Relaxed structures: Mn2Cr3GaS8

In Mn2Cr3GaS8, every Cr atom was replaced by Ti, V, Fe or Co. Each began in the structure of Mn2Cr3GaS8, and the atoms and the lattice relaxed within its symmetry.

Mn2Cr3GaS8 (R-3m), spin-polarized, not the ground state, relaxed in PBEsol:
{"group": "R-3m", "cell": {"a": 7.061, "c": 17.379}, "sites": [["Cr", "9d", 0, 0.5, 0.5], ["Ga", "3a", 0, 0, 0], ["Mn", "6c", 0, 0, 0.375], ["S", "6c", 0, 0, 0.2397], ["S", "18h", 0.0244, 0.5122, 0.7556]]}

Mn2Cr3GaS8 (R-3m), spin-polarized, not the ground state, relaxed in r2SCAN:
{"group": "R-3m", "cell": {"a": 7.181, "c": 17.589}, "sites": [["Cr", "9d", 0, 0.5, 0.5], ["Ga", "3a", 0, 0, 0], ["Mn", "6c", 0, 0, 0.3752], ["S", "6c", 0, 0, 0.2391], ["S", "18h", 0.0275, 0.5137, 0.7548]]}

Mn2Cr3GaS8 (R-3m), spin-polarized, not the ground state, relaxed in HSE06:
{"group": "R-3m", "cell": {"a": 7.199, "c": 17.626}, "sites": [["Cr", "9d", 0, 0.5, 0.5], ["Ga", "3a", 0, 0, 0], ["Mn", "6c", 0, 0, 0.3753], ["S", "6c", 0, 0, 0.2381], ["S", "18h", 0.0302, 0.5151, 0.7551]]}

Mn2Cr3GaS8 (R-3m), spin-polarized, not the ground state, relaxed in HISS:
{"group": "R-3m", "cell": {"a": 7.194, "c": 17.598}, "sites": [["Cr", "9d", 0, 0.5, 0.5], ["Ga", "3a", 0, 0, 0], ["Mn", "6c", 0, 0, 0.3754], ["S", "6c", 0, 0, 0.2379], ["S", "18h", 0.0315, 0.5158, 0.7548]]}

Mn2Ti3GaS8 (R-3m), spin-polarized, not the ground state, relaxed in r2SCAN (doubtful):
{"group": "R-3m", "cell": {"a": 7.149, "c": 18.356}, "sites": [["Ga", "3a", 0, 0, 0], ["Mn", "6c", 0, 0, 0.3728], ["S", "6c", 0, 0, 0.2423], ["S", "18h", 0.0231, 0.5116, 0.7534], ["Ti", "9d", 0, 0.5, 0.5]]}

Mn2V3GaS8 (R-3m), spin-polarized, not the ground state, relaxed in r2SCAN:
{"group": "R-3m", "cell": {"a": 7.141, "c": 18.023}, "sites": [["Ga", "3a", 0, 0, 0], ["Mn", "6c", 0, 0, 0.3735], ["S", "6c", 0, 0, 0.2403], ["S", "18h", 0.0262, 0.5131, 0.7529], ["V", "9d", 0, 0.5, 0.5]]}

Mn2V3GaS8 (R-3m), spin-polarized, not the ground state, relaxed in HSE06:
{"group": "R-3m", "cell": {"a": 7.201, "c": 17.981}, "sites": [["Ga", "3a", 0, 0, 0], ["Mn", "6c", 0, 0, 0.3751], ["S", "6c", 0, 0, 0.2397], ["S", "18h", 0.03, 0.515, 0.7534], ["V", "9d", 0, 0.5, 0.5]]}

Mn2V3GaS8 (R-3m), spin-polarized, not the ground state, relaxed in HISS:
{"group": "R-3m", "cell": {"a": 7.215, "c": 17.912}, "sites": [["Ga", "3a", 0, 0, 0], ["Mn", "6c", 0, 0, 0.3755], ["S", "6c", 0, 0, 0.2395], ["S", "18h", 0.0314, 0.5157, 0.753], ["V", "9d", 0, 0.5, 0.5]]}

Mn2Fe3GaS8 (R-3m), spin-polarized, relaxed in HSE06 (doubtful):
{"group": "R-3m", "cell": {"a": 7.0, "c": 17.424}, "sites": [["Fe", "9d", 0, 0.5, 0.5], ["Ga", "3a", 0, 0, 0], ["Mn", "6c", 0, 0, 0.3762], ["S", "6c", 0, 0, 0.2365], ["S", "18h", 0.034, 0.517, 0.7583]]}

Mn2Fe3GaS8 (R-3m), spin-polarized, relaxed in HISS (doubtful):
{"group": "R-3m", "cell": {"a": 7.003, "c": 17.384}, "sites": [["Fe", "9d", 0, 0.5, 0.5], ["Ga", "3a", 0, 0, 0], ["Mn", "6c", 0, 0, 0.3762], ["S", "6c", 0, 0, 0.2365], ["S", "18h", 0.0351, 0.5176, 0.758]]}

Mn2Co3GaS8 (R-3m), spin-polarized, not the ground state, relaxed in r2SCAN:
{"group": "R-3m", "cell": {"a": 6.912, "c": 17.101}, "sites": [["Co", "9d", 0, 0.5, 0.5], ["Ga", "3a", 0, 0, 0], ["Mn", "6c", 0, 0, 0.3742], ["S", "6c", 0, 0, 0.2341], ["S", "18h", 0.0302, 0.5151, 0.76]]}

Mn2Co3GaS8 (R-3m), spin-polarized, not the ground state, relaxed in HSE06:
{"group": "R-3m", "cell": {"a": 6.936, "c": 17.172}, "sites": [["Co", "9d", 0, 0.5, 0.5], ["Ga", "3a", 0, 0, 0], ["Mn", "6c", 0, 0, 0.3746], ["S", "6c", 0, 0, 0.2333], ["S", "18h", 0.0331, 0.5166, 0.7604]]}

Mn2Co3GaS8 (R-3m), spin-polarized, not the ground state, relaxed in HISS:
{"group": "R-3m", "cell": {"a": 6.927, "c": 17.146}, "sites": [["Co", "9d", 0, 0.5, 0.5], ["Ga", "3a", 0, 0, 0], ["Mn", "6c", 0, 0, 0.3745], ["S", "6c", 0, 0, 0.2332], ["S", "18h", 0.0343, 0.5171, 0.7601]]}

Mn2Ti3GaS8 (R-3m), held on the lattice of Mn2Cr3GaS8, spin-polarized, relaxed in PBEsol:
{"group": "R-3m", "cell": {"a": 7.061, "c": 17.379}, "sites": [["Ga", "3a", 0, 0, 0], ["Mn", "6c", 0, 0, 0.3754], ["S", "6c", 0, 0, 0.2448], ["S", "18h", 0.0177, 0.5088, 0.7533], ["Ti", "9d", 0, 0.5, 0.5]]}

Mn2Ti3GaS8 (R-3m), held on the lattice of Mn2Cr3GaS8, spin-polarized, relaxed in r2SCAN (doubtful):
{"group": "R-3m", "cell": {"a": 7.18, "c": 17.59}, "sites": [["Ga", "3a", 0, 0, 0], ["Mn", "6c", 0, 0, 0.3765], ["S", "6c", 0, 0, 0.2435], ["S", "18h", 0.0231, 0.5116, 0.7526], ["Ti", "9d", 0, 0.5, 0.5]]}
